Computed properties of Zr2Ti3Al3 (F222)

Zr2Ti3Al3 was modelled from Ti5Al3 (Fmmm) by replacing 40% of the Ti by Zr in an ordered pattern.

Structure relaxed by r2SCAN in the program VASP. Relaxed separately: PBEsol (VASP) and the machine-learned potential MACE-MPA-0.

Computing times, on virtual CPUs of a shared Intel Xeon server
Method | k-points | One run
r2SCAN (VASP) | 9×9×9 | not given
r2SCAN (GPAW) | 9×9×9 | 11 min on 8 CPUs
PBEsol (VASP) | 9×9×9 | not given
MACE-MPA-0 | n/a | under 1 s on 1 CPU
One run is the wall time to compute the 8-atom cell from scratch, at fixed geometry with those k-points, plus any analysis of its bands, orbitals and charges, which differs between methods.

The density of states is a broadened average over interpolated bands, and can be 20% or more from the value at the Fermi level itself.

The crystal is orthorhombic (F222). Its primitive cell in POSCAR format:
Zr2Ti3Al3
1.0
0 4.0964 5.9132
2.9616 0 5.9132
2.9616 4.0964 0
Al Ti Zr
3 3 2
Direct
0.5 0.5 0.5
0.2486 0.2486 0.7514
0.7514 0.7514 0.2486
0 0 0
0.1292 0.1292 0.3708
0.3708 0.3708 0.1292
0.881 0.881 0.619
0.619 0.619 0.881

Property | Method and value
Formation energy (eV/atom) | r2SCAN gives −0.317, PBEsol gives −0.302, MACE-MPA-0 gives −0.298
Volume per atom (Å³) | r2SCAN gives 17.93, PBEsol gives 17.49, MACE-MPA-0 gives 18.15
Bulk modulus (GPa) | MACE-MPA-0 gives 112
Density of states within 0.4 eV of E_F (states/eV per atom) | r2SCAN gives 0.97, PBEsol gives 1.02

It has no band gap in r2SCAN, and the states at the Fermi level are mainly Ti d and Zr d.

At 0 K, MACE-MPA-0 finds no imaginary vibration in a supercell of 64 atoms. Its r2SCAN energy of mixing from Ti5Al3 and Zr5Al3 in the Fmmm structure is +6 meV/atom.